Crystal record: HfTiMo2 (P4/mmm)

HfTiMo2 was built from HfTaMo2 (P4/mmm) by replacing Ta by Ti.

Our DFT code relaxed the cell in r2SCAN, with our DFT code's soft PAW datasets, plane waves to 500 eV, Gaussian smearing of 0.1 eV. A copy was also relaxed with the hybrid HSE06 (our DFT code).

Computing times, on virtual CPUs of a shared AMD EPYC server
Method | k-points | One run
r2SCAN (our DFT code) | 11×11×5 | 35 s on 1 CPU
OFR2 (VASP) | 11×11×5 | not given
TPSS (VASP) | 11×11×5 | not given
HSE06 (our DFT code) | 9×9×4 | 62 s on 2 CPUs
HISS+SOC (our DFT code) | 9×9×4 | 1.9 min on 8 CPUs
PBEsol+DMFT (w2dynamics) | 16×16×8 | not given
One run is the wall time to compute the 4-atom cell from scratch, at fixed geometry with those k-points, plus any analysis of its bands, orbitals and charges, which differs between methods. DMFT's k-points and times are for primitive cells, which can have fewer atoms, and one run covers its bands and all the iterations of its loop.

The plasma energy is the unscreened one, from the bands' slopes on the Fermi surface, which was sampled on a fine grid of its own, and not on the k-mesh. It is not the plasmon's energy, which is shifted by transitions between bands. Among metals that have been measured, Drude fits to optical data mostly come within 10% of such values for simple and noble metals. They are up to about 40% lower for transition metals and their compounds, and lower still for strongly correlated ones. The mean over directions is a root mean square. Spin-orbit coupling can matter with Hf: in tests on metals with 5d elements, it lowered the plasma energy by 5% typically and 17% at most. The product ρλ of resistivity and mean free path follows from the Fermi surface alone, which was sampled on a fine grid of its own, and not on the k-mesh. It assumes one mean free path λ for all electrons, and gives neither ρ nor λ by itself. The smaller it is, the less resistivity a thin film's or wire's surfaces add. As a guide to real films it is rough: among metals that have been measured, fits to resistivity against thickness match it for some, and are larger for most, at times tenfold. The mean over directions is a harmonic one. Spin-orbit coupling can matter with Hf: in tests on W and Pt, it raised ρλ by 10 to 25%. HSE06 tends to make a metal's bands too wide and its moments too large, so a GGA is often nearer to measurement.

data_HfTiMo2
_symmetry_space_group_name_H-M 'P4/mmm'
_symmetry_Int_Tables_number 123
_cell_length_a 3.256
_cell_length_b 3.256
_cell_length_c 6.407
_cell_angle_alpha 90
_cell_angle_beta 90
_cell_angle_gamma 90
loop_
_atom_site_label
_atom_site_fract_x
_atom_site_fract_y
_atom_site_fract_z
Mo1 0.5 0.5 0.2686
Hf1 0 0 0
Ti1 0 0 0.5

Formation energy (eV/atom): r2SCAN gives 0.034, HSE06 gives 0.111
Volume per atom (Å³): r2SCAN gives 16.98, HSE06 gives 17.15
Drude plasma energy (mean over directions), in eV: r2SCAN gives 7.04
Resistivity times mean free path, ρλ (mean over directions), in 10⁻¹⁶ Ω m²: r2SCAN gives 4.98

It has no band gap in r2SCAN. It has none in HSE06 or HISS+SOC either. Dynamical mean-field theory (PBEsol+DMFT in w2dynamics; U = 3.2 eV and J = 0.53 eV on Mo d; U = 3.7 eV and J = 0.57 eV on Ti d) describes the paramagnet at 600 K. Such results depend on U and J. The paramagnet is a Fermi liquid. It has a mass enhancement of 1.1 and no large unscreened d moment.

At 0 K, r2SCAN finds an imaginary vibration in a supercell of 128 atoms, which may only come from too few k-points, though PBEsol in our DFT code finds no imaginary vibration in a supercell of 128 atoms. In r2SCAN it is unstable against its elements.